Relaxed structures: Ga8P5As3

One point defect at a time was put into Ga8P5As3: Ga vacancy (site 2 of 8); P-on-Ga antisite (site 3 of 8). The perfect cell has 48 atoms. Its lattice was held, and the atoms relaxed.

Ga8P5As3 (P3m1), relaxed in r2SCAN:
{"group": "P3m1", "cell": {"a": 3.898, "c": 25.724}, "sites": [["As", "1c", "2/3", "1/3", 0.1551], ["As", "1c", "2/3", "1/3", 0.4067], ["As", "1c", "2/3", "1/3", 0.6583], ["Ga", "1b", "1/3", "2/3", 0.1211], ["Ga", "1b", "1/3", "2/3", 0.3727], ["Ga", "1b", "1/3", "2/3", 0.6243], ["Ga", "1b", "1/3", "2/3", 0.8762], ["Ga", "1c", "2/3", "1/3", 0.2506], ["Ga", "1c", "2/3", "1/3", 0.5022], ["Ga", "1c", "2/3", "1/3", 0.7538], ["Ga", "1c", "2/3", "1/3", 0.9988], ["P", "1b", "1/3", "2/3", 0.029], ["P", "1b", "1/3", "2/3", 0.2806], ["P", "1b", "1/3", "2/3", 0.5322], ["P", "1b", "1/3", "2/3", 0.7839], ["P", "1c", "2/3", "1/3", 0.9065]]}

Ga8P5As3 (P3m1), relaxed in PBEsol:
{"group": "P3m1", "cell": {"a": 3.89, "c": 25.657}, "sites": [["As", "1c", "2/3", "1/3", 0.3415], ["As", "1c", "2/3", "1/3", 0.5932], ["As", "1c", "2/3", "1/3", 0.8449], ["Ga", "1b", "1/3", "2/3", 0.1237], ["Ga", "1b", "1/3", "2/3", 0.3757], ["Ga", "1b", "1/3", "2/3", 0.6274], ["Ga", "1b", "1/3", "2/3", 0.8791], ["Ga", "1c", "2/3", "1/3", 0.0013], ["Ga", "1c", "2/3", "1/3", 0.246], ["Ga", "1c", "2/3", "1/3", 0.4977], ["Ga", "1c", "2/3", "1/3", 0.7494], ["P", "1b", "1/3", "2/3", 0.2161], ["P", "1b", "1/3", "2/3", 0.4678], ["P", "1b", "1/3", "2/3", 0.7195], ["P", "1b", "1/3", "2/3", 0.9711], ["P", "1c", "2/3", "1/3", 0.0936]]}

Ga8P5As3 (P3m1), relaxed in r2SCAN+rVV10:
{"group": "P3m1", "cell": {"a": 3.885, "c": 25.651}, "sites": [["As", "1c", "2/3", "1/3", 0.1552], ["As", "1c", "2/3", "1/3", 0.4068], ["As", "1c", "2/3", "1/3", 0.6584], ["Ga", "1b", "1/3", "2/3", 0.1211], ["Ga", "1b", "1/3", "2/3", 0.3727], ["Ga", "1b", "1/3", "2/3", 0.6243], ["Ga", "1b", "1/3", "2/3", 0.8762], ["Ga", "1c", "2/3", "1/3", 0.2506], ["Ga", "1c", "2/3", "1/3", 0.5022], ["Ga", "1c", "2/3", "1/3", 0.7538], ["Ga", "1c", "2/3", "1/3", 0.9988], ["P", "1b", "1/3", "2/3", 0.0291], ["P", "1b", "1/3", "2/3", 0.2806], ["P", "1b", "1/3", "2/3", 0.5322], ["P", "1b", "1/3", "2/3", 0.7838], ["P", "1c", "2/3", "1/3", 0.9065]]}

A neutral Ga vacancy (site 2 of 8) in Ga8P5As3 (P3m1), 48-atom cell, relaxed in r2SCAN:
{"group": "P31m", "cell": {"a": 6.752, "c": 25.724}, "sites": [["As", "1a", 0, 0, 0.3407], ["As", "1a", 0, 0, 0.5935], ["As", "1a", 0, 0, 0.8459], ["As", "2b", "1/3", "2/3", 0.3402], ["As", "2b", "1/3", "2/3", 0.5935], ["As", "2b", "1/3", "2/3", 0.847], ["Ga", "1a", 0, 0, 0.2444], ["Ga", "1a", 0, 0, 0.4977], ["Ga", "1a", 0, 0, 0.7508], ["Ga", "2b", "1/3", "2/3", 0.0002], ["Ga", "2b", "1/3", "2/3", 0.2437], ["Ga", "2b", "1/3", "2/3", 0.4978], ["Ga", "2b", "1/3", "2/3", 0.7513], ["Ga", "3c", 0, 0.3271, 0.1206], ["Ga", "3c", 0, 0.3322, 0.8833], ["Ga", "3c", 0, 0.3335, 0.6283], ["Ga", "3c", 0, 0.3336, 0.375], ["P", "1a", 0, 0, 0.0882], ["P", "2b", "1/3", "2/3", 0.0928], ["P", "3c", 0, 0.3209, 0.9736], ["P", "3c", 0, 0.3322, 0.2145], ["P", "3c", 0, 0.3335, 0.4674], ["P", "3c", 0, 0.3336, 0.7203]]}

A neutral Ga vacancy (site 2 of 8) in Ga8P5As3 (P3m1), 48-atom cell, relaxed in PBEsol:
{"group": "P31m", "cell": {"a": 6.738, "c": 25.657}, "sites": [["As", "1a", 0, 0, 0.3402], ["As", "1a", 0, 0, 0.5936], ["As", "1a", 0, 0, 0.8461], ["As", "2b", "1/3", "2/3", 0.3394], ["As", "2b", "1/3", "2/3", 0.5935], ["As", "2b", "1/3", "2/3", 0.848], ["Ga", "1a", 0, 0, 0.2439], ["Ga", "1a", 0, 0, 0.4976], ["Ga", "1a", 0, 0, 0.7511], ["Ga", "2b", "1/3", "2/3", 0.2427], ["Ga", "2b", "1/3", "2/3", 0.4976], ["Ga", "2b", "1/3", "2/3", 0.7521], ["Ga", "2b", "1/3", "2/3", 0.9998], ["Ga", "3c", 0, 0.3238, 0.1197], ["Ga", "3c", 0, 0.3312, 0.8849], ["Ga", "3c", 0, 0.3337, 0.6287], ["Ga", "3c", 0, 0.3338, 0.3747], ["P", "1a", 0, 0, 0.084], ["P", "2b", "1/3", "2/3", 0.0926], ["P", "3c", 0, 0.3108, 0.9753], ["P", "3c", 0, 0.3316, 0.2136], ["P", "3c", 0, 0.3336, 0.4672], ["P", "3c", 0, 0.3339, 0.7209]]}

A neutral Ga vacancy (site 2 of 8) in Ga8P5As3 (P3m1), 48-atom cell, relaxed in r2SCAN+rVV10:
{"group": "P31m", "cell": {"a": 6.729, "c": 25.651}, "sites": [["As", "1a", 0, 0, 0.3405], ["As", "1a", 0, 0, 0.5935], ["As", "1a", 0, 0, 0.8458], ["As", "2b", "1/3", "2/3", 0.34], ["As", "2b", "1/3", "2/3", 0.5934], ["As", "2b", "1/3", "2/3", 0.8472], ["Ga", "1a", 0, 0, 0.2444], ["Ga", "1a", 0, 0, 0.4977], ["Ga", "1a", 0, 0, 0.7508], ["Ga", "2b", "1/3", "2/3", 0.0001], ["Ga", "2b", "1/3", "2/3", 0.2435], ["Ga", "2b", "1/3", "2/3", 0.4978], ["Ga", "2b", "1/3", "2/3", 0.7516], ["Ga", "3c", 0, 0.3261, 0.1204], ["Ga", "3c", 0, 0.3316, 0.8837], ["Ga", "3c", 0, 0.3336, 0.6284], ["Ga", "3c", 0, 0.3336, 0.3749], ["P", "1a", 0, 0, 0.0869], ["P", "2b", "1/3", "2/3", 0.0928], ["P", "3c", 0, 0.3168, 0.974], ["P", "3c", 0, 0.332, 0.2142], ["P", "3c", 0, 0.3335, 0.4673], ["P", "3c", 0, 0.3338, 0.7204]]}

A neutral P-on-Ga antisite (site 3 of 8) in Ga8P5As3 (P3m1), 48-atom cell, relaxed in r2SCAN:
{"group": "P31m", "cell": {"a": 6.752, "c": 25.724}, "sites": [["As", "3c", 0, 0.6636, 0.595], ["As", "3c", 0, 0.6661, 0.3391], ["As", "3c", 0, 0.6671, 0.8452], ["Ga", "1a", 0, 0, 0.1226], ["Ga", "1a", 0, 0, 0.6271], ["Ga", "1a", 0, 0, 0.8789], ["Ga", "2b", "1/3", "2/3", 0.1221], ["Ga", "2b", "1/3", "2/3", 0.3766], ["Ga", "2b", "1/3", "2/3", 0.6294], ["Ga", "2b", "1/3", "2/3", 0.8787], ["Ga", "3c", 0, 0.6651, 0.2436], ["Ga", "3c", 0, 0.6657, 0.4998], ["Ga", "3c", 0, 0.6667, 0.0004], ["Ga", "3c", 0, 0.6677, 0.75], ["P", "1a", 0, 0, 0.2149], ["P", "1a", 0, 0, 0.3752], ["P", "1a", 0, 0, 0.4755], ["P", "1a", 0, 0, 0.7195], ["P", "1a", 0, 0, 0.9707], ["P", "2b", "1/3", "2/3", 0.2143], ["P", "2b", "1/3", "2/3", 0.4685], ["P", "2b", "1/3", "2/3", 0.721], ["P", "2b", "1/3", "2/3", 0.9706], ["P", "3c", 0, 0.6669, 0.0925]]}

A neutral P-on-Ga antisite (site 3 of 8) in Ga8P5As3 (P3m1), 48-atom cell, relaxed in PBEsol:
{"group": "P31m", "cell": {"a": 6.738, "c": 25.657}, "sites": [["As", "3c", 0, 0.6646, 0.5945], ["As", "3c", 0, 0.6667, 0.3395], ["As", "3c", 0, 0.667, 0.8452], ["Ga", "1a", 0, 0, 0.1226], ["Ga", "1a", 0, 0, 0.6273], ["Ga", "1a", 0, 0, 0.8792], ["Ga", "2b", "1/3", "2/3", 0.1224], ["Ga", "2b", "1/3", "2/3", 0.3766], ["Ga", "2b", "1/3", "2/3", 0.629], ["Ga", "2b", "1/3", "2/3", 0.879], ["Ga", "3c", 0, 0.6656, 0.4992], ["Ga", "3c", 0, 0.6656, 0.2437], ["Ga", "3c", 0, 0.6667, 0.0007], ["Ga", "3c", 0, 0.6675, 0.7499], ["P", "1a", 0, 0, 0.215], ["P", "1a", 0, 0, 0.3758], ["P", "1a", 0, 0, 0.4733], ["P", "1a", 0, 0, 0.7196], ["P", "1a", 0, 0, 0.971], ["P", "2b", "1/3", "2/3", 0.2147], ["P", "2b", "1/3", "2/3", 0.4684], ["P", "2b", "1/3", "2/3", 0.7207], ["P", "2b", "1/3", "2/3", 0.9709], ["P", "3c", 0, 0.6668, 0.0928]]}

A neutral P-on-Ga antisite (site 3 of 8) in Ga8P5As3 (P3m1), 48-atom cell, relaxed in r2SCAN+rVV10:
{"group": "P31m", "cell": {"a": 6.729, "c": 25.651}, "sites": [["As", "3c", 0, 0.6636, 0.5949], ["As", "3c", 0, 0.6661, 0.3392], ["As", "3c", 0, 0.6671, 0.8452], ["Ga", "1a", 0, 0, 0.1226], ["Ga", "1a", 0, 0, 0.6271], ["Ga", "1a", 0, 0, 0.879], ["Ga", "2b", "1/3", "2/3", 0.1222], ["Ga", "2b", "1/3", "2/3", 0.3767], ["Ga", "2b", "1/3", "2/3", 0.6294], ["Ga", "2b", "1/3", "2/3", 0.8787], ["Ga", "3c", 0, 0.6652, 0.2437], ["Ga", "3c", 0, 0.6655, 0.4997], ["Ga", "3c", 0, 0.6667, 0.0004], ["Ga", "3c", 0, 0.6678, 0.75], ["P", "1a", 0, 0, 0.2149], ["P", "1a", 0, 0, 0.3753], ["P", "1a", 0, 0, 0.4754], ["P", "1a", 0, 0, 0.7195], ["P", "1a", 0, 0, 0.9707], ["P", "2b", "1/3", "2/3", 0.2144], ["P", "2b", "1/3", "2/3", 0.4685], ["P", "2b", "1/3", "2/3", 0.7209], ["P", "2b", "1/3", "2/3", 0.9706], ["P", "3c", 0, 0.6669, 0.0925]]}
